Tetragonal La2FeVO6 from first principles

This crystal was built from La2TiVO6 (P4/mmm; itself made from LaTiO3 by substitution) by replacing Ti by Mn, then replacing Mn by Fe.

PBE: plane-wave DFT (Quantum ESPRESSO), gave the structure
PBE+U: plane-wave DFT (VASP; U = 3.1 eV on V d, U = 3 eV on Cr d, U = 4.5 eV on Mn d, U = 5.3 eV on Fe d), at the PBE geometry

Computing times, on virtual CPUs of a shared server
Method | k-points | One run
PBE (Quantum ESPRESSO) | 8×8×4 | 5.6 min on 8 CPUs
PBE+U (VASP) | 8×8×4 | not given
One run is the wall time to compute the 10-atom cell from scratch, at fixed geometry with those k-points, plus any analysis of its bands, orbitals and charges, which differs between methods.

A machine-learned potential finds that this structure, once disturbed, distorts and gains at least 96 meV per atom. The density of states is a broadened average over interpolated bands, and can be 20% or more from the value at the Fermi level itself. PBE often misses the gap of magnetic compounds like this one. The spins were started parallel, and another order may lie lower.

The crystal is tetragonal (P4/mmm). Its primitive cell in JSON:
{"lattice_angstrom": [[3.8387, 0.0, 0.0], [0.0, 3.8387, 0.0], [0.0, 0.0, 8.063]], "species": ["O", "O", "O", "O", "O", "O", "Fe", "V", "La", "La"], "fractional": [[0.5, 0.5, 0.744], [0.0, 0.5, 0.0], [0.5, 0.0, 0.0], [0.5, 0.5, 0.256], [0.0, 0.5, 0.5], [0.5, 0.0, 0.5], [0.5, 0.5, 0.0], [0.5, 0.5, 0.5], [0.0, 0.0, 0.7604], [0.0, 0.0, 0.2396]]}

Property | Method and value
Formation energy (eV/atom) | PBE gives −2.622
Spin moment per atom (μB) | PBE gives 0.47, PBE+U gives 0.67
Volume per atom (Å³) | PBE gives 11.88
Density of states at E_F (states/eV per atom) | PBE gives 0.42, PBE+U gives 0.17

It has no band gap in PBE, and the states at the Fermi level are mainly Fe d and V d.

A sample of this composition has been made, with a cell that fits Pnma (Ivashita et al., 2012).

At 0 K, the machine-learned potential MACE-MPA-0 finds it unstable, with imaginary vibration at the zone centre (down to 97i cm⁻¹).